Ca2LaGaCu2Se6 (Pm)

This crystal was built from CaScCuSe3 (P21/m) by making a 1 + 1 superlattice of Sc and La (010) planes (on the ordered crystal's own axes), then replacing Sc by Ga.

HSE06: hybrid DFT (VASP), gave the structure
r2SCAN: meta-GGA DFT (VASP), relaxed for itself
SevenNet-l3i5: machine-learned potential, relaxed for itself
PBEsol: plane-wave DFT (GPAW), relaxed for itself

Computing times, on virtual CPUs of a shared Intel Xeon server
Method | k-points | One run
HSE06 (VASP) | 4×2×2 | not given
PBEsol (GPAW) | 7×3×3 | 7.8 min on 2 CPUs
r2SCAN (VASP) | 7×3×3 | not given
SevenNet-l3i5 | n/a | under 1 s on 1 CPU
One run is the wall time to compute the 12-atom cell from scratch, at fixed geometry with those k-points, plus any analysis of its bands, orbitals and charges, which differs between methods. Semilocal runs correct the energies, forces and stresses of HSE06 (VASP) for a coarse k-mesh, and a single run's time leaves them out.

The HSE06 k-mesh is coarse, which can put its gap about 0.05 eV off.

Monoclinic, Pm (No. 6), with a = 8.385 Å, b = 4.004 Å, c = 8.736 Å, β = 102.5°
Ca 1b (0.811, 1/2, 0.753), 1a (0.177, 0, 0.235)
La 1b (0.331, 1/2, 0.838)
Ga 1a (0.673, 0, 0.165)
Cu 1b (0.929, 1/2, 0.427), 1a (0.078, 0, 0.579)
Se 1b (0.875, 1/2, 0.135), 1a (0.077, 0, 0.863), 1b (0.454, 1/2, 0.183), 1a (0.594, 0, 0.853), 1b (0.230, 1/2, 0.497), 1a (0.771, 0, 0.471)

Ga has 6 Se at 2.62 to 2.74 Å.

Property | Method and value
Band gap (eV) | HSE06 gives 0.80, r2SCAN gives 0.20, PBEsol gives 0.02
Formation energy (eV/atom) | HSE06 gives −1.308, r2SCAN gives −1.321, SevenNet-l3i5 gives −1.160, PBEsol gives −1.151
Volume per atom (Å³) | HSE06 gives 23.86, r2SCAN gives 23.85, SevenNet-l3i5 gives 24.52, PBEsol gives 23.04

In HSE06 the gap is nearly direct.

At 0 K, SevenNet-l3i5 finds a vibration that is very soft or unstable.